Computed properties of BeCu4O6 (R-3m)

The starting structure is that of MgAg4O6 (R-3m), with Ag replaced by Cu and Mg replaced by Be.

Method
PBE: plane-wave DFT (VASP), gave the structure
SevenNet-l3i5: machine-learned potential, relaxed for itself
rSCAN: meta-GGA DFT (VASP), at the PBE geometry

Computing times, on virtual CPUs of a shared server
Method | k-points | One run
PBE (VASP) | 6×6×6 | 6.1 min on 2 CPUs
rSCAN (VASP) | 6×6×6 | 9.9 min on 6 CPUs
SevenNet-l3i5 | n/a | 1 s on 1 CPU
One run is the wall time to compute the 11-atom cell from scratch, at fixed geometry with those k-points, plus any analysis of its bands, orbitals and charges, which differs between methods.

A machine-learned potential finds that this structure, once disturbed, distorts and gains at least 78 meV per atom. The density of states is a broadened average over interpolated bands, and can be 20% or more from the value at the Fermi level itself. PBE often misses the gap of magnetic compounds like this one. The spins were started parallel, and another order may lie lower.

Structure
The crystal is trigonal (R-3m). Its primitive cell in POSCAR format:
BeCu4O6
1.0
3.0082 1.7368 4.1159
-3.0082 1.7368 4.1159
0 -3.4736 4.1159
Be O Cu
1 6 4
Direct
0.5 0.5 0.5
0.7347 0.7347 0.309
0.7347 0.309 0.7347
0.2653 0.691 0.2653
0.2653 0.2653 0.691
0.309 0.7347 0.7347
0.691 0.2653 0.2653
0 0.5 0.5
0.5 0.5 0
0.5 0 0.5
0 0 0

Properties
Property | PBE | SevenNet-l3i5 | rSCAN
Formation energy (eV/atom) | −0.790 | −0.753 | n/a
Spin moment per atom (μB) | 0.06 | n/a | 0.00
Volume per atom (Å³) | 11.73 | 11.67 | n/a
Density of states within 0.4 eV of E_F (states/eV per atom) | 0.47 | n/a | 0.53

It has no band gap in PBE, and the states at the Fermi level are mainly Cu d and O p. With 8×8×8 k-points in place of 6×6×6, PBE converged to another spin state.

Stability
At 0 K, SevenNet-l3i5 finds it unstable, with imaginary vibration at the zone centre (down to 226i cm⁻¹).